Relaxed structures: CaSnO3

Biaxial strain was applied to CaSnO3 in the (0001) plane. Positive strain is tensile. The atoms and the rest of the lattice relaxed, so that the only stress is the imposed one.

CaSnO3 (R-3), -1.5% biaxial strain in the (0001) plane, relaxed in HSE06 (VASP):
{"group": "R-3", "cell": {"a": 5.418, "c": 15.559}, "sites": [["Ca", "6c", 0, 0, 0.1388], ["O", "18f", 0.0186, 0.3872, 0.9247], ["Sn", "6c", 0, 0, 0.3446]]}

CaSnO3 (R-3), -1.5% biaxial strain in the (0001) plane, relaxed in PBEsol (VASP):
{"group": "R-3", "cell": {"a": 5.429, "c": 15.466}, "sites": [["Ca", "6c", 0, 0, 0.1387], ["O", "18f", 0.02, 0.633, 0.9235], ["Sn", "6c", 0, 0, 0.3453]]}

CaSnO3 (R-3), -1.5% biaxial strain in the (0001) plane, relaxed in r2SCAN (VASP):
{"group": "R-3", "cell": {"a": 5.433, "c": 15.548}, "sites": [["Ca", "6c", 0, 0, 0.1391], ["O", "18f", 0.019, 0.3874, 0.9242], ["Sn", "6c", 0, 0, 0.3448]]}

CaSnO3 (R-3), -3% biaxial strain in the (0001) plane, relaxed in HSE06 (VASP):
{"group": "R-3", "cell": {"a": 5.336, "c": 15.768}, "sites": [["Ca", "6c", 0, 0, 0.1402], ["O", "18f", 0.0181, 0.3853, 0.9249], ["Sn", "6c", 0, 0, 0.3439]]}

CaSnO3 (R-3), -3% biaxial strain in the (0001) plane, relaxed in PBEsol (VASP):
{"group": "R-3", "cell": {"a": 5.346, "c": 15.69}, "sites": [["Ca", "6c", 0, 0, 0.1401], ["O", "18f", 0.0194, 0.6343, 0.9237], ["Sn", "6c", 0, 0, 0.3445]]}

CaSnO3 (R-3), -3% biaxial strain in the (0001) plane, relaxed in r2SCAN (VASP):
{"group": "R-3", "cell": {"a": 5.35, "c": 15.767}, "sites": [["Ca", "6c", 0, 0, 0.1405], ["O", "18f", 0.0184, 0.6331, 0.9244], ["Sn", "6c", 0, 0, 0.3441]]}

CaSnO3 (R-3), -4.5% biaxial strain in the (0001) plane, relaxed in HSE06 (VASP):
{"group": "R-3", "cell": {"a": 5.253, "c": 15.985}, "sites": [["Ca", "6c", 0, 0, 0.1416], ["O", "18f", 0.0175, 0.3829, 0.9251], ["Sn", "6c", 0, 0, 0.3432]]}

CaSnO3 (R-3), -4.5% biaxial strain in the (0001) plane, relaxed in PBEsol (VASP):
{"group": "R-3", "cell": {"a": 5.264, "c": 15.92}, "sites": [["Ca", "6c", 0, 0, 0.1416], ["O", "18f", 0.0187, 0.3827, 0.9239], ["Sn", "6c", 0, 0, 0.3437]]}

CaSnO3 (R-3), -4.5% biaxial strain in the (0001) plane, relaxed in r2SCAN (VASP):
{"group": "R-3", "cell": {"a": 5.267, "c": 15.994}, "sites": [["Ca", "6c", 0, 0, 0.1421], ["O", "18f", 0.0177, 0.6349, 0.9247], ["Sn", "6c", 0, 0, 0.3433]]}

CaSnO3 (R-3), -4.5% biaxial strain in the (0001) plane, other dimensions held, relaxed in HSE06 (VASP):
{"group": "R-3", "cell": {"a": 5.253, "c": 15.358}, "sites": [["Ca", "6c", 0, 0, 0.1406], ["O", "18f", 0.0188, 0.3848, 0.9235], ["Sn", "6c", 0, 0, 0.3447]]}

CaSnO3 (R-3), -4.5% biaxial strain in the (0001) plane, other dimensions held, relaxed in PBEsol (VASP):
{"group": "R-3", "cell": {"a": 5.264, "c": 15.252}, "sites": [["Ca", "6c", 0, 0, 0.1401], ["O", "18f", 0.02, 0.3851, 0.9223], ["Sn", "6c", 0, 0, 0.3454]]}

CaSnO3 (R-3), -4.5% biaxial strain in the (0001) plane, other dimensions held, relaxed in r2SCAN (VASP):
{"group": "R-3", "cell": {"a": 5.267, "c": 15.337}, "sites": [["Ca", "6c", 0, 0, 0.1406], ["O", "18f", 0.019, 0.6339, 0.9231], ["Sn", "6c", 0, 0, 0.3448]]}
